Y2Ru4Ge2AsP (Amm2)

Y2Ru4Ge2AsP was built from YRu2GeP (I4mm) by replacing 50% of the P by As in an ordered pattern.

r2SCAN: meta-GGA DFT, gave the structure
HSE06: hybrid DFT, relaxed for itself
PBEsol: plane-wave DFT, relaxed for itself
PET-OMAD-S: machine-learned potential, relaxed for itself

Computing times, on virtual CPUs of a shared Intel Xeon server
Method | k-points | One run
r2SCAN | 6×6×5 | 1.9 min on 1 CPU
PBEsol | 6×6×5 | 1.7 min on 1 CPU
r2SCAN (second run) | 6×6×5 | 68 s on 1 CPU
HSE06 | 6×6×5 | 74 s on 6 CPUs
PET-OMAD-S | n/a | under 1 s on 1 CPU
PBEsol+DMFT (w2dynamics) | 6×6×6 | not given
One run is the wall time to compute the 10-atom cell from scratch, at fixed geometry with those k-points, plus any analysis of its bands, orbitals and charges, which differs between methods. DMFT's k-points and times are for primitive cells, which can have fewer atoms, and one run covers its bands and all the iterations of its loop.

The formation energy's elemental references include orthorhombic P. HSE06 tends to make a metal's bands too wide and its moments too large, so a GGA is often nearer to measurement. The density of states is a broadened average over interpolated bands, and can be 20% or more from the value at the Fermi level itself.

The crystal is orthorhombic, Amm2 (No. 38), with a = 5.898 Å, b = 5.891 Å, c = 9.814 Å. Its sites are As 2b (1/2, 0, 0.127); P 2a (0, 0, 0.637); Ge 2a (0, 0, 0.378), 2b (1/2, 0, 0.868); Y 2a (0, 0, 0.999), 2b (1/2, 0, 0.501); Ru 8f (0.244, 0.252, 0.245).

At 0 K, r2SCAN finds no imaginary vibration at the zone centre.

Property | r2SCAN | HSE06 | PBEsol | PET-OMAD-S
Formation energy (eV/atom) | −0.886 | −1.006 | −0.837 | −0.828
Volume per atom (Å³) | 17.05 | 16.85 | 16.73 | 16.73
Bulk modulus (GPa) | n/a | 160 | 161 | 145
Density of states within 0.4 eV of E_F (states/eV per atom) | 0.37 | 0.28 | 0.41 | n/a
Shear modulus (GPa) | n/a | 92 | 84 | 72
Debye temperature from elasticity (K) | n/a | 432 | 413 | 383

It has no band gap in r2SCAN. It has none in HSE06 either. Dynamical mean-field theory (PBEsol+DMFT in w2dynamics; U = 4.7 eV and J = 0.62 eV on Ru d; a static U of 2 eV on As p and 2 eV on P p) describes the paramagnet at 600 K. Such results depend on U and J, and some true Mott insulators stay metals. The paramagnet is a Fermi liquid. It has a mass enhancement of 1.1 and no large unscreened d moment.